Orthorhombic CoGaO3 from first principles

The starting structure is that of InFeO3 (P63/mmc), with Fe replaced by Co, and In replaced by Ga.

VASP relaxed the atoms and the lattice in PBE+U, with PBE PAW potentials (O, Co, Ga_d), a 520 eV cutoff, Gaussian smearing of 0.05 eV, U = 3.32 eV on Co d and 7×4×2 k-points along the computed cell's own vectors. r2SCAN was run once at that geometry, with no U, from the same starting spins. The spins are collinear and spin–orbit coupling is left out, so no moment has an orbital part. An atom's moment is the part within a sphere round it, so the atoms' moments needn't add up to the cell's. In a test, such moments on V to Ni lay typically 0.2 to 0.4 μB from measured ordered moments. In a test, a search of spin orders like the one below ended with antiparallel spins for three in four known antiferromagnets, and with parallel ones for seven in eight ferromagnets.

Computing times, on virtual CPUs of a shared Intel Xeon server
Method | k-points | Work | Runs | Total CPU time
PBE+U (VASP) | 7×4×2 | 1 cell of 20 atoms, relaxed | 31 | 8.7 h
r2SCAN (VASP) | 7×4×2 | 1 cell of 20 atoms, fixed geometry | 1 | 62 min
A total includes any relaxation, mostly from another method's geometry, and further runs for band edges, spin states, other properties or references, whose cells and meshes can differ.

The PBE+U formation energy is against the pure elements, each relaxed by the same method but with no U on Co. It includes the fitted corrections of Wang et al. (2021) that the Materials Project uses: −0.687 eV for each O and −1.638 eV for each Co. In a test on known compounds, such values lay typically 0.05 eV per atom from measured enthalpies, and over 0.18 in one case of ten. It doesn't show whether the crystal is stable against other compounds.

Property | Method and value
Net spin moment of the 20-atom cell | PBE+U gives 0.00 μB, r2SCAN gives 0.00 μB
Formation energy | PBE+U gives −1.666 eV/atom
Volume | PBE+U gives 10.49 Å³ per atom

In PBE+U the state given has antiparallel spins that cancel, and a gap at the computed k-points. Its spins started with sizes of 4 μB on Co. The cell was doubled to hold this order. The crystal was first relaxed from a start with parallel spins, and two other patterns of signs were then tried at that geometry. The lower lay 82 meV per atom of Co below the first state, so it was relaxed in its turn and is the one given. The first had parallel spins, with a net moment of 13.11 μB for this cell. An order that wasn't tried may lie lower. The same was done from low starting moments on Co, which ended 31 meV per atom higher, with up to 1.7 μB on Co. The relaxation kept the symmetry of the atoms and their starting spins. Any distortions of under 0.02 Å were then averaged out. The crystal started in the space group P63/mmc and ended in Cmcm. That change may belong to this one state at 0 K, and need not be seen in a sample.

The crystal is orthorhombic (Cmcm). Its 20-atom cell in fractional coordinates:
a, b, c = 3.135, 5.558, 12.042 Å; α, β, γ = 90°, 90°, 90°
O 0 0.007 0.75
O 0 0.993 0.25
O 0.5 0.1628 0.4192
O 0 0.3372 0.9192
O 0.5 0.1628 0.0808
O 0 0.3372 0.5808
O 0.5 0.507 0.75
O 0.5 0.493 0.25
O 0 0.6628 0.4192
O 0.5 0.8372 0.9192
O 0 0.6628 0.0808
O 0.5 0.8372 0.5808
Co 0 0.3203 0.75
Co 0.5 0.1797 0.25
Co 0.5 0.8203 0.75
Co 0 0.6797 0.25
Ga 0 0 0.5
Ga 0 0 0
Ga 0.5 0.5 0.5
Ga 0.5 0.5 0

Spin moments in μB, in the same order of atoms:
PBE+U: 0.08 −0.08 0.06 0.06 0.06 0.06 −0.08 0.08 −0.06 −0.06 −0.06 −0.06 2.84 2.84 −2.84 −2.84 0.00 0.00 0.00 0.00
r2SCAN: 0.10 −0.10 0.05 0.05 0.05 0.05 −0.10 0.10 −0.05 −0.05 −0.05 −0.05 2.70 2.70 −2.70 −2.70 0.00 0.00 0.00 0.00